Relaxed structures: NbMoSn2S8

Biaxial strain was applied to NbMoSn2S8 in the (010) plane. Positive strain is tensile. Indices refer to the conventional cell of the ordered crystal (Pmm2). The atoms and the rest of the lattice relaxed, so that the only stress is the imposed one.

NbMoSn2S8 (Pmm2), +0.75% biaxial strain in the (010) plane, relaxed in PBE+D3(BJ) (VASP):
{"group": "Pmm2", "cell": {"a": 3.44, "b": 11.562, "c": 6.218}, "sites": [["Mo", "1d", 0.5, 0.5, 0.1585], ["Nb", "1a", 0, 0, 0.3387], ["S", "2g", 0, 0.1374, 0.6434], ["S", "2g", 0, 0.3701, 0.297], ["S", "2h", 0.5, 0.1336, 0.1956], ["S", "2h", 0.5, 0.3651, 0.8667], ["Sn", "1b", 0, 0.5, 0.6628], ["Sn", "1c", 0.5, 0, 0.8347]]}

NbMoSn2S8 (Pmm2), +1.5% biaxial strain in the (010) plane, relaxed in PBE+D3(BJ) (VASP):
{"group": "Pmm2", "cell": {"a": 3.466, "b": 11.513, "c": 6.264}, "sites": [["Mo", "1d", 0.5, 0.5, 0.1565], ["Nb", "1a", 0, 0, 0.3404], ["S", "2g", 0, 0.1376, 0.6434], ["S", "2g", 0, 0.3703, 0.2945], ["S", "2h", 0.5, 0.1335, 0.1979], ["S", "2h", 0.5, 0.3648, 0.8673], ["Sn", "1b", 0, 0.5, 0.6627], ["Sn", "1c", 0.5, 0, 0.8345]]}

NbMoSn2S8 (Pmm2), +2.25% biaxial strain in the (010) plane, relaxed in PBE+D3(BJ) (VASP):
{"group": "Pmm2", "cell": {"a": 3.491, "b": 11.469, "c": 6.31}, "sites": [["Mo", "1d", 0.5, 0.5, 0.1541], ["Nb", "1a", 0, 0, 0.3424], ["S", "2g", 0, 0.1378, 0.6434], ["S", "2g", 0, 0.3705, 0.2915], ["S", "2h", 0.5, 0.1334, 0.2007], ["S", "2h", 0.5, 0.3645, 0.8677], ["Sn", "1b", 0, 0.5, 0.6625], ["Sn", "1c", 0.5, 0, 0.8343]]}

NbMoSn2S8 (Pmm2), +2.25% biaxial strain in the (010) plane, other dimensions held, relaxed in PBE+D3(BJ) (VASP):
{"group": "Pmm2", "cell": {"a": 3.491, "b": 11.622, "c": 6.31}, "sites": [["Mo", "1d", 0.5, 0.5, 0.1542], ["Nb", "1a", 0, 0, 0.3422], ["S", "2g", 0, 0.1361, 0.6436], ["S", "2g", 0, 0.3719, 0.2915], ["S", "2h", 0.5, 0.1321, 0.2009], ["S", "2h", 0.5, 0.3661, 0.8675], ["Sn", "1b", 0, 0.5, 0.6628], ["Sn", "1c", 0.5, 0, 0.8339]]}
